Relaxed structures: ZrTiSi2

The amount of Hf in ZrTiSi2 was varied, by putting it in place of one Zr atom in cells of 32 and 16 atoms. In each cell the atoms and the lattice relaxed.

ZrTiSi2 (Pmc21), relaxed in r2SCAN (VASP):
{"group": "Pmc2_1", "cell": {"a": 3.717, "b": 5.17, "c": 6.795}, "sites": [["Si", "2a", 0, 0.3955, 0.0434], ["Si", "2b", 0.5, 0.117, 0.9579], ["Ti", "2b", 0.5, 0.3746, 0.3233], ["Zr", "2a", 0, 0.1221, 0.6754]]}

Hf substituting for Zr in ZrTiSi2 (Pmc21), 12.5% Hf, relaxed in r2SCAN (VASP):
32
Lattice="0 5.1628 6.7884 0 -5.1663 6.7911 7.4248 -5.1645 0.0014" pbc="T T T"
Zr 0 -0.632 1.19
Ti 5.571 -3.234 2.202
Si 5.575 -5.76 3.113
Si 1.85 -0.596 3.112
Si 0 -2.039 3.694
Si 3.709 -2.041 3.691
Zr 3.713 -4.532 4.586
Hf 0 0.629 4.586
Zr 3.712 0.632 4.584
Ti 5.572 -7.096 5.593
Ti 1.852 -1.931 5.591
Ti 5.57 -1.941 5.588
Si 1.857 -4.563 6.504
Si 5.573 -4.565 6.498
Si 1.852 0.599 6.496
Si 5.568 0.601 6.502
Si 0 -3.126 7.088
Si 3.713 -3.123 7.085
Si 0 2.04 7.079
Si 3.712 2.042 7.084
Zr 3.713 -5.796 7.983
Zr 0 -0.635 7.979
Zr 3.712 -0.631 7.981
Ti 1.854 -3.236 8.992
Ti 5.571 -3.231 8.985
Ti 1.854 1.933 8.983
Si 5.569 -5.774 9.901
Si 1.855 -0.609 9.899
Si 0 -2.057 10.485
Si 3.716 -2.043 10.481
Zr 0 0.628 11.374
Ti 1.855 -1.942 12.378

Hf substituting for Zr in ZrTiSi2 (Pmc21), 12.5% Hf, relaxed in PBEsol (Quantum ESPRESSO):
32
Lattice="0 5.1312 6.7294 0 -5.1336 6.7312 7.3921 -5.1324 0.0009" pbc="T T T"
Zr 0 -0.623 1.181
Ti 5.546 -3.211 2.182
Si 5.548 -5.717 3.082
Si 1.844 -0.585 3.081
Si 0 -2.036 3.661
Si 3.693 -2.037 3.659
Zr 3.697 -4.509 4.547
Hf 0 0.622 4.546
Zr 3.695 0.623 4.546
Ti 5.548 -7.054 5.543
Ti 1.844 -1.922 5.542
Ti 5.546 -1.93 5.54
Si 1.848 -4.544 6.445
Si 5.547 -4.545 6.442
Si 1.845 0.587 6.441
Si 5.544 0.588 6.444
Si 0 -3.098 7.025
Si 3.696 -3.095 7.024
Si 0 2.036 7.02
Si 3.697 2.037 7.023
Zr 3.696 -5.755 7.913
Zr 0 -0.626 7.911
Zr 3.696 -0.623 7.912
Ti 1.846 -3.212 8.912
Ti 5.545 -3.208 8.906
Ti 1.847 1.924 8.905
Si 5.544 -5.726 9.811
Si 1.848 -0.594 9.811
Si 0 -2.046 10.391
Si 3.699 -2.038 10.39
Zr 0 0.62 11.276
Ti 1.847 -1.931 12.27

Hf substituting for Zr in ZrTiSi2 (Pmc21), 25% Hf, relaxed in r2SCAN (VASP):
16
Lattice="-3.7111 5.1588 -0.0028 -3.7111 -5.1588 0.0028 3.7111 -0.0037 6.7778" pbc="T T T"
Si -3.711 -3.12 0.294
Si -3.711 2.041 0.289
Zr -3.711 -0.631 1.191
Zr 0 -0.629 1.186
Ti -1.858 -3.23 2.198
Ti -1.853 1.929 2.196
Si -1.851 -0.6 3.109
Si -1.86 4.559 3.106
Si -3.711 -2.051 3.69
Si 0 -2.036 3.686
Zr -3.711 0.63 4.575
Hf 0 0.629 4.576
Ti -1.854 -1.936 5.58
Ti -1.857 3.223 5.577
Si -1.85 0.596 6.485
Si 1.85 0.596 6.485

Hf substituting for Zr in ZrTiSi2 (Pmc21), 25% Hf, relaxed in PBEsol (Quantum ESPRESSO):
16
Lattice="-3.6951 5.1284 -0.0019 -3.6951 -5.1284 0.0019 3.6951 -0.0025 6.7226" pbc="T T T"
Si -3.695 -3.093 0.292
Si -3.695 2.037 0.29
Zr -3.695 -0.624 1.182
Zr 0 -0.621 1.178
Ti -1.85 -3.208 2.179
Ti -1.846 1.921 2.177
Si -1.844 -0.587 3.079
Si -1.851 4.541 3.077
Si -3.695 -2.042 3.658
Si 0 -2.034 3.655
Zr -3.695 0.622 4.54
Hf 0 0.622 4.54
Ti -1.847 -1.925 5.534
Ti -1.849 3.203 5.532
Si -1.844 0.585 6.433
Si 1.844 0.585 6.433
